Relaxed structures: Fe3NiB2

Shear strain was applied to Fe3NiB2 between [001] and [100]. The strain is the decrease of the right angle between them, in hundredths of a radian. Indices refer to the conventional cell of the ordered crystal (Fmm2). On the tetragonal axes of the simpler crystal in which Fe and Ni aren't told apart, [001] is of the type <110> and [100] is of the type <001>. Only the atoms relaxed in the strained cells.

Fe3NiB2 (Fmm2), +1.12% shear strain between [001] and [100], spin-polarized, relaxed in PBEsol (GPAW):
{"group": "Cm", "cell": {"a": 4.179, "b": 7.062, "c": 4.106, "beta": 119.95}, "sites": [["B", "4b", 0.0001, 0.2502, 0.5002], ["Fe", "2a", 0.1676, 0.5, 0.3322], ["Fe", "4b", 0.4994, 0.3358, 0.9997], ["Ni", "2a", 0.3333, 0, 0.6681]]}

Fe3NiB2 (Fmm2), +2.25% shear strain between [001] and [100], spin-polarized, relaxed in PBEsol (GPAW):
{"group": "Cm", "cell": {"a": 4.179, "b": 7.062, "c": 4.086, "beta": 119.46}, "sites": [["B", "4b", 0.0002, 0.2505, 0.5002], ["Fe", "2a", 0.1691, 0.5, 0.3322], ["Fe", "4b", 0.4989, 0.3358, 0.9996], ["Ni", "2a", 0.3327, 0, 0.6681]]}

Fe3NiB2 (Fmm2), +3.38% shear strain between [001] and [100], spin-polarized, relaxed in PBEsol (GPAW):
{"group": "Cm", "cell": {"a": 4.18, "b": 7.062, "c": 4.065, "beta": 118.98}, "sites": [["B", "4b", 0.4998, 0.2493, 0.4998], ["Fe", "2a", 0.3295, 0, 0.6678], ["Fe", "4b", 0.0015, 0.1642, 0.0004], ["Ni", "2a", 0.1679, 0.5, 0.3318]]}
